Relaxed structures: HfGeO4

In HfGeO4, every Hf atom was replaced by Ti or Zr. Each began in the structure of HfGeO4, and the atoms and the lattice relaxed within its symmetry.

TiGeO4 (P-4m2), held on the lattice of HfGeO4, relaxed in PBE (ABINIT):
{"group": "P-4m2", "cell": {"a": 3.451, "c": 5.478}, "sites": [["Ge", "1a", 0, 0, 0], ["O", "2g", 0, 0.5, 0.149], ["O", "2g", 0, 0.5, 0.6448], ["Ti", "1c", 0.5, 0.5, 0.5]]}
